Computed properties of Ti2Mo2S3Se5 (P3m1)

This crystal was built from W2Mo2S3Se5 (P3m1; itself made from WSe2 by substitution) by replacing W by Ti.

How was it computed?
The geometry is from PBE+D3(BJ) (GPAW, 550 eV cutoff) under symmetry constraints.

Computing times, on virtual CPUs of a shared server
Method | k-points | One run
PBE+D3(BJ) (GPAW) | 11×11×1 | 2.1 min on 6 CPUs
HSE06 (VASP) | 6×6×1 | not given
One run is the wall time to compute the 12-atom cell from scratch, at fixed geometry with those k-points, plus any analysis of its bands, orbitals and charges, which differs between methods.

The density of states is a broadened average over interpolated bands, and can be 20% or more from the value at the Fermi level itself. The formation energy's elemental references include the S8 molecule.

Where are the atoms?
data_Ti2Mo2S3Se5
_symmetry_space_group_name_H-M 'P3m1'
_symmetry_Int_Tables_number 156
_cell_length_a 3.3
_cell_length_b 3.3
_cell_length_c 24.577
_cell_angle_alpha 90
_cell_angle_beta 90
_cell_angle_gamma 120
loop_
_atom_site_label
_atom_site_fract_x
_atom_site_fract_y
_atom_site_fract_z
S1 0.3333 0.6667 0.558
S2 0 0 0.9375
S3 0 0 0.4425
Se1 0 0 0.8091
Se2 0.3333 0.6667 0.6873
Se3 0.3333 0.6667 0.0569
Se4 0 0 0.3133
Se5 0.3333 0.6667 0.1919
Mo1 0 0 0.6187
Mo2 0.3333 0.6667 0.3818
Ti1 0.3333 0.6667 0.8788
Ti2 0 0 0.1241

What does the calculation predict?
Property | PBE+D3(BJ)
Formation energy (eV/atom) | −0.935
Volume per atom (Å³) | 19.31
Density of states within 0.4 eV of E_F (states/eV per atom) | 0.26

It has no band gap in PBE+D3(BJ), and the states at the Fermi level are mainly Ti d and Se p. The tight-binding model GFN1-xTB disagrees on the density of states within 0.4 eV of E_F, giving 0.60 states/eV per atom.